Relaxed structures from a DFT study of As on La's site in La2O3 (P-3m1)

They can include metastable forms and reference structures, such as a clean host or a free molecule. Learned potentials proposed many of the starting structures, and made any amorphous part.

A periodic cell (AsLa23O36, charge +2), relaxed in DD-RSH-CAM:
60
Lattice="7.8705 0 -6.1266 -3.9353 6.8161 -6.1266 3.9353 6.8161 6.1266" pbc="T T T"
O 5.895 5.857 -8.476
O 1.905 5.849 -8.321
O 3.938 9.092 -8.309
La 3.923 4.586 -7.648
La 5.935 7.874 -7.386
La 1.89 7.962 -7.386
O 5.641 3.817 -6.265
O 7.646 13.2 -6.267
O 2.054 3.466 -6.111
O 7.742 6.676 -6.072
O 3.985 6.877 -6.12
O -0.056 7 -6.075
O 1.994 10.149 -6.121
O 5.83 10.234 -6.12
La 3.955 2.389 -4.705
La -2.075 5.636 -4.707
La 5.893 5.616 -4.594
La -0.049 9.129 -4.593
La 5.965 12.519 -4.595
La 1.923 5.658 -4.523
La 3.937 9.087 -4.509
La 7.912 9.059 -4.52
O 7.913 3.904 -4.259
O -2.539 8.234 -4.252
O 6.438 1.489 -4.249
O -0.083 4.54 -4.012
As 7.873 2.272 -3.888
O 3.907 4.584 -3.915
O 5.903 7.939 -3.936
O 1.959 7.958 -3.937
O 7.852 11.315 -3.916
O 3.946 11.366 -3.939
O 4.097 2.191 -2.348
O 9.69 5.582 -2.348
O 0.001 2.273 -2.159
O 6.084 5.648 -2.192
O -0.114 8.946 -2.192
O 1.89 5.678 -2.143
O 7.911 9.023 -2.142
O 3.936 9.09 -2.091
O 2.005 12.563 -2.144
La 2.043 1.254 -1.549
La -0.138 4.55 -1.546
La 3.978 4.537 -1.522
La 9.903 7.831 -1.546
La 1.939 7.929 -1.539
La 5.937 7.934 -1.539
La -0.026 11.324 -1.521
La 3.932 11.399 -1.538
La 7.921 4.61 -1.253
O 2.456 3.426 -0.14
O 3.946 6.713 0.015
O 1.875 10.266 0.017
O 8.06 6.777 0.053
La 2.061 5.605 1.42
La 3.938 9.086 1.504
La 5.906 5.732 1.605
O 2.013 7.878 2.115
O 5.945 8.026 2.115
O 3.985 4.549 2.211

A periodic cell (AsLa23O36, charge +1, net moment 1 μB), relaxed in DD-RSH-CAM:
60
Lattice="7.8705 0 -6.1266 -3.9353 6.8161 -6.1266 3.9353 6.8161 6.1266" pbc="T T T"
O 5.901 5.773 -8.429
O 3.937 9.088 -8.392
O 1.902 5.8 -8.315
La 3.918 4.556 -7.651
La 5.893 7.904 -7.524
La 1.933 7.986 -7.524
O 5.633 3.736 -6.239
O 3.97 6.907 -6.159
O 2.031 10.147 -6.16
O 5.808 10.208 -6.157
O 7.723 13.231 -6.239
O 2.028 3.453 -6.125
O 7.777 6.68 -6.072
O -0.069 6.964 -6.072
La 3.967 2.366 -4.672
La -2.063 5.66 -4.672
La 5.913 5.626 -4.606
La 1.921 5.675 -4.554
La 7.9 9.047 -4.554
La -0.05 9.107 -4.606
La 3.936 9.087 -4.554
La 5.947 12.53 -4.606
O 6.293 1.389 -4.015
As 7.872 2.272 -4.036
O 7.897 4.082 -4.014
O -0.063 4.541 -3.999
O -2.379 8.16 -4.015
O 3.91 4.593 -3.933
O 5.904 7.939 -3.944
O 1.958 7.958 -3.943
O 7.844 11.311 -3.934
O 3.947 11.365 -3.944
O 4.018 2.227 -2.303
O 9.759 5.631 -2.302
O 0.001 2.272 -2.159
O 1.896 5.684 -2.165
O 6.042 5.678 -2.187
O -0.069 8.97 -2.188
O 7.906 9.023 -2.166
O 2.008 12.557 -2.167
O 3.937 9.088 -2.118
La 2.018 1.222 -1.522
La -0.098 4.543 -1.522
La 3.958 4.553 -1.525
La 1.955 7.939 -1.543
La 5.924 7.947 -1.544
La 9.891 7.865 -1.521
La -0.002 11.338 -1.525
La 3.931 11.38 -1.544
La 7.92 4.557 -1.397
O 2.39 3.478 -0.113
O 3.946 6.742 0.001
O 1.898 10.254 0
O 8.038 6.802 0.055
La 2.035 5.605 1.456
La 3.935 9.088 1.513
La 5.925 5.723 1.572
O 2.003 7.897 2.128
O 5.932 8.007 2.127
O 3.994 4.542 2.193

A periodic cell (AsLa23O36), relaxed in DD-RSH-CAM:
60
Lattice="7.8705 0 -6.1266 -3.9353 6.8161 -6.1266 3.9353 6.8161 6.1266" pbc="T T T"
O 5.322 8.266 -9.976
O 5.949 5.794 -8.403
O 1.884 5.804 -8.312
La 3.927 4.553 -7.621
La 5.875 7.911 -7.544
La 1.948 7.998 -7.546
O 3.937 9.086 -7.258
O 2.002 3.424 -6.176
O 5.618 3.63 -6.222
O 4.002 6.507 -6.02
O 7.812 6.538 -6.027
O -0.21 7.005 -6.029
O 6.14 10.432 -6.02
La 3.938 9.086 -4.68
La 4 2.295 -4.645
As 7.873 2.272 -4.623
La 5.865 5.584 -4.627
La -2.017 5.722 -4.645
La 1.987 5.651 -4.586
La 7.887 9.119 -4.585
La -0.061 9.168 -4.628
La 6.007 12.508 -4.627
O -0.042 4.54 -4.022
O 1.984 7.971 -4.035
O 5.881 7.953 -4.034
O 3.945 11.338 -4.037
O 6.467 1.484 -3.851
O 7.893 3.884 -3.851
O 3.899 4.504 -3.879
O 7.925 11.347 -3.879
O 4.011 2.176 -2.276
O 9.719 5.662 -2.276
O 0.001 2.271 -2.223
O 1.903 5.711 -2.21
O 6.053 5.691 -2.184
O -0.064 8.952 -2.185
O 7.878 9.016 -2.209
O 3.936 9.088 -2.18
O 2.028 12.537 -2.211
La 1.979 7.944 -1.59
La 5.906 7.965 -1.589
La 3.925 11.354 -1.591
La 1.988 1.177 -1.55
La -0.045 4.539 -1.549
La 3.949 4.547 -1.494
La 9.865 7.915 -1.549
La -0.003 11.348 -1.494
La 7.922 4.538 -1.418
O 2.304 3.548 -0.094
O 3.933 6.777 -0.05
O -0.046 13.271 -0.092
O 1.937 10.246 -0.049
O 5.604 3.505 0.105
O 8.144 6.904 0.099
La 1.959 5.615 1.482
La 5.869 5.679 1.539
La 3.936 9.087 1.477
O 1.991 7.916 2.104
O 5.924 7.99 2.103
O 3.921 4.594 2.247
